Monoclinic FeRu2Co3Ga6 from first principles

FeRu2Co3Ga6 was modelled from FeCoGa2 (P4/mmm) by replacing 66.7% of the Fe by Ru in an ordered pattern.

How was it computed?
r2SCAN: meta-GGA DFT, gave the structure
HSE06: hybrid DFT, relaxed for itself
PBEsol: plane-wave DFT, relaxed for itself

Computing times, on virtual CPUs of a shared AMD EPYC server
Method | k-points | One run
r2SCAN | 7×7×6 | 2.1 min on 1 CPU
PBEsol | 7×7×6 | 91 s on 1 CPU
r2SCAN+rVV10 | 7×7×6 | 2 min on 1 CPU
HSE06 | 7×7×6 | 2 min on 8 CPUs
PBEsol+DMFT (w2dynamics) | 8×8×6 | not given
One run is the wall time to compute the 12-atom cell from scratch, at fixed geometry with those k-points, plus any analysis of its bands, orbitals and charges, which differs between methods. DMFT's k-points and times are for primitive cells, which can have fewer atoms, and one run covers its bands and all the iterations of its loop.

The properties listed below are for a state with no moment on Co or Fe. HSE06 tends to make a metal's bands too wide and its moments too large, so a GGA is often nearer to measurement. The density of states is a broadened average over interpolated bands, and can be 20% or more from the value at the Fermi level itself.

Where are the atoms?
The crystal is monoclinic (C2/m). Its primitive cell in extended XYZ format, in Å:
12
Lattice="4.0916 0.0015 2.9405 0.0015 4.0916 2.9405 -4.0842 -4.0842 2.9279" pbc="T T T"
Ru 4.085 4.085 5.873
Ru 0.011 0.011 2.944
Fe 0.006 0.006 5.873
Co -2.041 -2.041 2.932
Co -2.035 -2.035 5.851
Co 2.047 2.047 5.894
Ga 0.002 -2.009 7.3
Ga 0.01 2.021 4.446
Ga 0.005 -2.04 4.402
Ga -2.009 0.002 7.3
Ga 2.021 0.01 4.446
Ga -2.04 0.005 4.402

What does the calculation predict?
Property | r2SCAN | HSE06 | PBEsol
Formation energy (eV/atom) | −0.175 | −0.127 | −0.293
Volume per atom (Å³) | 12.27 | 12.23 | 12.19
Bulk modulus (GPa) | n/a | n/a | 210
Density of states within 0.4 eV of E_F (states/eV per atom) | 0.65 | 0.28 | 0.82

It has no band gap in r2SCAN, and the states at the Fermi level are mainly Co d, Fe d and Ru d. It has none in HSE06 either. Dynamical mean-field theory (PBEsol+DMFT in w2dynamics; U = 7.3 eV and J = 0.88 eV on Co d; U = 6.6 eV and J = 0.82 eV on Fe d; U = 4.7 eV and J = 0.62 eV on Ru d) describes the paramagnet at 600 K. Such results depend on U and J. The paramagnet is a Fermi liquid. It has a mass enhancement of 1.5 and no large unscreened d moment.

What is known of its stability?
At 0 K, r2SCAN finds no imaginary vibration at the zone centre. Its r2SCAN energy of mixing from FeCoGa2 and RuCoGa2 in the P4/mmm structure is +24 meV/atom.